Crystal record: MnCo3 (C2/m)

MnCo3 was derived from FeCo3 (C2/m; itself made from Co by substitution) by replacing Fe by Mn.

Structure relaxed by PBE in the program VASP. Also run on that structure: all-electron LDA (FLEUR). Relaxed separately: the machine-learned potential PET-OMat-S.

Computing times, on virtual CPUs of a shared server
Method | k-points | One run
PBE (VASP) | 15×15×9 | not given
LDA (FLEUR) | 15×15×9 | 24 min on 8 CPUs
PET-OMat-S | n/a | under 1 s on 1 CPU
One run is the wall time to compute the 4-atom cell from scratch, at fixed geometry with those k-points, plus any analysis of its bands, orbitals and charges, which differs between methods.

The density of states is a broadened average over interpolated bands, and can be 20% or more from the value at the Fermi level itself. The formation energy's elemental references include antiferromagnetic fcc Mn. The Fermi velocity is from interpolated bands, which at times puts it 10 to 20% too low. Bulk MnCo3 was computed with parallel spins. At its relaxed geometry under PBE, the lower of two antiparallel starts ends within 15 meV per magnetic atom, so the true order is left open. A review of the runs doubts the spin moment per atom, density of states and mean Fermi velocity from LDA (FLEUR), as the run may have ended in a false, metastable or unconverged electronic or spin state.

Property | PBE | PET-OMat-S | LDA
Formation energy (eV/atom) | 0.091 | 0.062 | n/a
Spin moment per atom (μB) | 1.49 | n/a | 0.00
Volume per atom (Å³) | 10.94 | 10.91 | n/a
Bulk modulus (GPa) | n/a | 132 | n/a
Density of states at E_F (states/eV per atom) | 1.61 | n/a | 2.05
Mean Fermi velocity (10⁵ m/s) | 1.9 | n/a | 2.2

It has no band gap in PBE, and the states at the Fermi level are mainly Co d and Mn d. The force field MEAM disagrees on the bulk modulus, giving 187 GPa.

The measured saturation moment per atom is 0.5 μB (quoted by Kunimatsu et al., 2020; on samples of about this composition whose sites are disordered; it includes the orbital moment), while PBE gives 1.49 μB.

At 0 K, PET-OMat-S finds no imaginary vibration in a supercell of 32 atoms. In PBE it is unstable against its elements.

The crystal is monoclinic (C2/m). Its primitive cell in extended XYZ format, in Å:
4
Lattice="4.1352 -1.2485 -0.0001 4.1352 1.2485 -0.0001 -0.752 0 4.2376" pbc="T T T"
Mn 3.759 0 2.119
Co 0 0 0
Co 1.531 0 3.2
Co 5.988 0 1.038